Computed properties of YCs2BiSeS3 (Pm)

This crystal was derived from YTl2BiS4 (P2/m) by replacing 25% of the S by Se in an ordered pattern, then replacing Tl by Cs.

We optimised the atoms and lattice with plane-wave r2SCAN in our DFT code, keeping the symmetry. We then ran the hybrid HSE06 (our DFT code) on the result. For comparison we relaxed it with PBEsol (our DFT code).

Computing times, on virtual CPUs of a shared AMD EPYC server
Method | k-points | One run
r2SCAN (our DFT code) | 4×6×3 | 87 s on 1 CPU
PBEsol (our DFT code) | 4×6×3 | 46 s on 1 CPU
r2SCAN+rVV10 (our DFT code) | 4×6×3 | 44 s on 1 CPU
HLE17 (VASP) | 4×6×3 | not given
HSE06 (our DFT code) | 2×3×2 | 56 s on 1 CPU
M11 (VASP) | 2×3×2 | not given
HSE06+BSE (VASP) | 5×8×4 | not given
One run is the wall time to compute the 8-atom cell from scratch, at fixed geometry with those k-points, plus any analysis of its bands, orbitals and charges, which differs between methods. The time of a method with +BSE in its name includes its semilocal bands and screening, but not the run whose gap it borrows.

Spin-orbit coupling is left out of the properties listed below, though the crystal holds Bi. The formation energy's elemental references include the S8 molecule.

The crystal is monoclinic (Pm). Its primitive cell in POSCAR format:
YCs2BiSeS3
1.0
7.2669 0 0.0036
0 4.174 0
-2.4002 0 8.1314
Se S Y Cs Bi
1 3 1 2 1
Direct
0.2273 0 0.6919
0.7825 0 0.3163
0.2606 0.5 0.3123
0.7339 0.5 0.6801
0.994 0.5 0.4928
0.9938 0 0.9998
0.5081 0.5 0.0088
0.4997 0 0.4981

At 0 K, r2SCAN finds no imaginary vibration at the zone centre.

Property | Method and value
Band gap (eV) | r2SCAN gives 2.18, HSE06 gives 2.50, PBEsol gives 1.82
Formation energy (eV/atom) | r2SCAN gives −1.523, PBEsol gives −1.341
Volume per atom (Å³) | r2SCAN gives 30.83, PBEsol gives 29.65
Mean static permittivity | PBEsol gives 21.0
Bulk modulus (GPa) | PBEsol gives 41

In r2SCAN the gap is indirect; the valence edge is mainly S p and Se p. M11 typically makes a semiconductor's gap 4.2 eV too wide. The hybrid M11 in the program VASP disagrees on the band gap, giving 6.90 eV. Excitons were added by the Bethe-Salpeter equation (HSE06+BSE, in VASP), on r2SCAN bands moved rigidly to the gap of HSE06. The equation's k-mesh and limited bands can put its refractive index 5% off, or 10% near the absorption edge. HSE06's gap is often 1 to 3 eV too narrow in a wide-gap crystal, and about 1 eV in a thin film, which puts the excitons too low by as much, and an index up to 15% too high. In HSE06+BSE, the mean refractive index at 589 nm is 2.91.